Relaxed structures: ScB4N5

In ScB4N5, every N atom was replaced by P, As or Sb. Each began in the structure of ScB4N5, and the atoms and the lattice relaxed within its symmetry.

ScB4N5 (I-4), relaxed in HSE06 (VASP):
{"group": "I-4", "cell": {"a": 5.984, "c": 3.968}, "sites": [["B", "8g", 0.0971, 0.3071, 0.0096], ["N", "2d", 0, 0.5, 0.75], ["N", "8g", 0.1217, 0.7666, 0.1878], ["Sc", "2b", 0, 0, 0.5]]}

ScB4P5 (I-4), relaxed in PBEsol (VASP):
{"group": "I-4", "cell": {"a": 7.365, "c": 4.998}, "sites": [["B", "8g", 0.1086, 0.3164, 0.0029], ["P", "2d", 0, 0.5, 0.75], ["P", "8g", 0.1143, 0.7665, 0.1864], ["Sc", "2b", 0, 0, 0.5]]}

ScB4P5 (I-4), relaxed in r2SCAN (VASP):
{"group": "I-4", "cell": {"a": 7.457, "c": 4.976}, "sites": [["B", "8g", 0.1058, 0.3144, 0.0031], ["P", "2d", 0, 0.5, 0.75], ["P", "8g", 0.1151, 0.7675, 0.1898], ["Sc", "2b", 0, 0, 0.5]]}

ScB4As5 (I-4), relaxed in PBEsol (VASP):
{"group": "I-4", "cell": {"a": 7.794, "c": 5.234}, "sites": [["As", "2d", 0, 0.5, 0.75], ["As", "8g", 0.1128, 0.7712, 0.1919], ["B", "8g", 0.1075, 0.3156, 0.0035], ["Sc", "2b", 0, 0, 0.5]]}

ScB4As5 (I-4), relaxed in r2SCAN (VASP):
{"group": "I-4", "cell": {"a": 7.876, "c": 5.211}, "sites": [["As", "2d", 0, 0.5, 0.75], ["As", "8g", 0.1135, 0.7717, 0.1952], ["B", "8g", 0.105, 0.3138, 0.0036], ["Sc", "2b", 0, 0, 0.5]]}

ScB4Sb5 (I-4), relaxed in PBEsol (VASP):
{"group": "I-4", "cell": {"a": 8.492, "c": 5.743}, "sites": [["B", "8g", 0.1094, 0.3181, 0.0028], ["Sb", "2d", 0, 0.5, 0.75], ["Sb", "8g", 0.1108, 0.774, 0.1927], ["Sc", "2b", 0, 0, 0.5]]}

ScB4Sb5 (I-4), relaxed in r2SCAN (VASP):
{"group": "I-4", "cell": {"a": 8.629, "c": 5.711}, "sites": [["B", "8g", 0.1059, 0.3156, 0.0024], ["Sb", "2d", 0, 0.5, 0.75], ["Sb", "8g", 0.1121, 0.774, 0.1971], ["Sc", "2b", 0, 0, 0.5]]}
